Crystal record: Ti6Co16Ge7 (Fm-3m)

The starting structure is Materials Project mp-1208302.

VASP relaxed the atoms and the lattice in PBE, with PBE PAW potentials (Ti_pv, Co, Ge_d), a 520 eV cutoff, Gaussian smearing of 0.1 eV and 4×4×4 k-points along the computed cell's own vectors. The spins are collinear and spin–orbit coupling is left out, so no moment has an orbital part. An atom's moment is the part within a sphere round it, so the atoms' moments needn't add up to the cell's.

Computing times, on virtual CPUs of a shared Intel Xeon server
Method | k-points | Work | Runs | Total CPU time
PBE (VASP) | 4×4×4 | 1 cell of 29 atoms, relaxed | 2 | 96 min
A total includes any relaxation, mostly from another method's geometry, and further runs for band edges, spin states, other properties or references, whose cells and meshes can differ.

The PBE formation energy is against the pure elements, each relaxed by the same method, and has no fitted corrections. In a test on known compounds, such values lay typically 0.05 eV per atom from measured enthalpies, and over 0.18 in one case of ten. It doesn't show whether the crystal is stable against other compounds.

The crystal is cubic, Fm-3m (No. 225), with a = 11.308 Å. These and the sites are of the conventional cell, and the computed one has 29 atoms.

Element | Site | Position | Spin moment in PBE (μB)
Ti | 24e | 0, 0, 0.3008 | 0.00
Co | 32f | 0.1660, 0.1660, 0.3340 | 0.00
Co | 32f | 0.1199, 0.1199, 0.1199 | 0.00
Ge | 24d | 0, 1/4, 1/4 | 0.00
Ge | 4a | 0, 0, 0 | 0.00

Property | Method and value
Net spin moment of the 29-atom cell | PBE gives 0.00 μB
Formation energy | PBE gives −0.379 eV/atom
Volume | PBE gives 12.46 Å³ per atom

In PBE the state given has no atom with a moment of 0.1 μB or more, and no gap or one of under 0.1 eV. Its spins started with sizes of 2.5 μB on Co. The crystal was relaxed from a start with parallel spins. No antiparallel start was tried, and one might keep its moments. The relaxation kept the symmetry of the atoms and their starting spins. Any distortions of under 0.02 Å were then averaged out.